Relaxed structures: CaF2

In CaF2, a fraction x of the Ca atoms was replaced by Mg. Every composition used one cell of 12 atoms with 4 of these sites, and the atoms and the lattice relaxed.

Ca3MgF8 (Pm-3m), unstable to distortion according to a learned potential, relaxed in LDA (SIESTA):
{"group": "Pm-3m", "cell": {"a": 5.231}, "sites": [["Ca", "3c", 0, 0.5, 0.5], ["F", "8g", 0.2416, 0.2416, 0.2416], ["Mg", "1a", 0, 0, 0]]}

CaMgF4 (P4/mmm), relaxed in LDA (SIESTA):
{"group": "P4/mmm", "cell": {"a": 3.606, "c": 5.169}, "sites": [["Ca", "1d", 0.5, 0.5, 0.5], ["F", "4i", 0, 0.5, 0.2335], ["Mg", "1a", 0, 0, 0]]}

CaMg3F8 (Pm-3m), unstable to distortion according to a learned potential, relaxed in LDA (SIESTA):
{"group": "Pm-3m", "cell": {"a": 5.006}, "sites": [["Ca", "1b", 0.5, 0.5, 0.5], ["F", "8g", 0.242, 0.242, 0.242], ["Mg", "3d", 0, 0, 0.5]]}

MgF2 (Fm-3m), relaxed in LDA (SIESTA):
{"group": "Fm-3m", "cell": {"a": 4.881}, "sites": [["F", "8c", 0.25, 0.25, 0.25], ["Mg", "4a", 0, 0, 0]]}
